Relaxed structures: Fe2Co3Au3

Hydrostatic pressure was applied to Fe2Co3Au3. The atoms and the lattice relaxed at each pressure.

Fe2Co3Au3 (Pmmm), at 4 GPa, spin-polarized, relaxed in PBE (Quantum ESPRESSO):
{"group": "Pmmm", "cell": {"a": 3.776, "b": 3.803, "c": 7.57}, "sites": [["Au", "1f", 0.5, 0.5, 0], ["Au", "2r", 0, 0.5, 0.2628], ["Co", "1h", 0.5, 0.5, 0.5], ["Co", "2s", 0.5, 0, 0.2696], ["Fe", "1a", 0, 0, 0], ["Fe", "1c", 0, 0, 0.5]]}

Fe2Co3Au3 (Pmmm), at 8 GPa, spin-polarized, relaxed in PBE (Quantum ESPRESSO):
{"group": "Pmmm", "cell": {"a": 3.749, "b": 3.777, "c": 7.525}, "sites": [["Au", "1f", 0.5, 0.5, 0], ["Au", "2r", 0, 0.5, 0.2629], ["Co", "1h", 0.5, 0.5, 0.5], ["Co", "2s", 0.5, 0, 0.2687], ["Fe", "1a", 0, 0, 0], ["Fe", "1c", 0, 0, 0.5]]}

Fe2Co3Au3 (Pmmm), at 16 GPa, spin-polarized, relaxed in PBE (Quantum ESPRESSO):
{"group": "Pmmm", "cell": {"a": 3.704, "b": 3.731, "c": 7.449}, "sites": [["Au", "1f", 0.5, 0.5, 0], ["Au", "2r", 0, 0.5, 0.2629], ["Co", "1h", 0.5, 0.5, 0.5], ["Co", "2s", 0.5, 0, 0.2675], ["Fe", "1a", 0, 0, 0], ["Fe", "1c", 0, 0, 0.5]]}
